Computed properties of CsYHgS3 (Cmcm)

This crystal was modelled from CsYHgSe3 (Cmcm) by replacing Se by S.

Structure relaxed by r2SCAN in the program VASP. Also run on that structure: the hybrid PBE0@PBE (GPAW). Relaxed separately: PBEsol (VASP).

Computing times, on virtual CPUs of a shared AMD EPYC server
Method | k-points | One run
r2SCAN (VASP) | 7×7×3 | not given
r2SCAN (GPAW) | 7×7×3 | 7.6 min on 8 CPUs
PBEsol (VASP) | 7×7×3 | not given
MS2 (GPAW) | 7×7×3 | 10 min on 8 CPUs
PBE0@PBE (GPAW) | 4×4×2 | 8.6 min on 6 CPUs
One run is the wall time to compute the 12-atom cell from scratch, at fixed geometry with those k-points, plus any analysis of its bands, orbitals and charges, which differs between methods.

Spin-orbit coupling is left out of the properties listed below, though the crystal holds Hg. The formation energy's elemental references include the S8 molecule.

The crystal is orthorhombic (Cmcm). Its primitive cell in extended XYZ format, in Å:
12
Lattice="1.0618 -4.0027 0 -7.0367 -4.0088 0 0 0 -10.7286" pbc="T T T"
S -6.249 -3.8 -2.682
S 0.274 -4.212 -8.046
S -4.74 -5.542 -10.317
S -4.74 -5.542 -5.776
S -1.235 -2.47 -4.952
S -1.235 -2.47 -0.412
Y 0 0 -5.364
Y 0 0 0
Cs -2.945 -5.066 -2.682
Cs -3.029 -2.946 -8.046
Hg -0.309 -2.224 -2.682
Hg -5.666 -5.787 -8.046

Y has 6 S at 2.79 to 2.80 Å.

Property | r2SCAN | PBE0@PBE | PBEsol
Band gap (eV) | 2.44 | 3.71 | 1.96
Formation energy (eV/atom) | −1.521 | n/a | −1.344
Volume per atom (Å³) | 28.99 | n/a | 27.65
Harmonic-mean electron mass (m_e) | 0.367 | n/a | 0.308
Harmonic-mean hole mass (m_e) | n/a | n/a | 0.61

In r2SCAN the gap is direct; the valence edge is mainly S p; the conduction edge is mainly Hg s, S p and S s.

At 0 K, the machine-learned potential MACE-MPA-0 finds no imaginary vibration in a supercell of 24 atoms.